Relaxed structures: Au8Ag

In Au8Ag, every Au atom was replaced by Li, Zn or Hg. Each began in the structure of Au8Ag, and the atoms and the lattice relaxed within its symmetry.

Zn8Ag (I4/mmm), relaxed in PBEsol (VASP):
{"group": "I4/mmm", "cell": {"a": 8.212, "c": 3.843}, "sites": [["Ag", "2a", 0, 0, 0], ["Zn", "8h", 0.17, 0.17, 0.5], ["Zn", "8i", 0, 0.3366, 0]]}

Hg8Ag (I4/mmm), unstable to distortion according to a learned potential, relaxed in PBEsol (VASP):
{"group": "I4/mmm", "cell": {"a": 9.63, "c": 4.308}, "sites": [["Ag", "2a", 0, 0, 0], ["Hg", "8h", 0.1611, 0.1611, 0.5], ["Hg", "8i", 0, 0.3298, 0]]}

Hg8Ag (I4/mmm), held on the lattice of Au8Ag, relaxed in r2SCAN (VASP):
{"group": "I4/mmm", "cell": {"a": 8.759, "c": 4.113}, "sites": [["Ag", "2a", 0, 0, 0], ["Hg", "8h", 0.1637, 0.1637, 0.5], ["Hg", "8i", 0, 0.3307, 0]]}

Hg8Ag (I4/mmm), held on the lattice of Au8Ag, relaxed in PBEsol (VASP):
{"group": "I4/mmm", "cell": {"a": 8.659, "c": 4.066}, "sites": [["Ag", "2a", 0, 0, 0], ["Hg", "8h", 0.1638, 0.1638, 0.5], ["Hg", "8i", 0, 0.3308, 0]]}
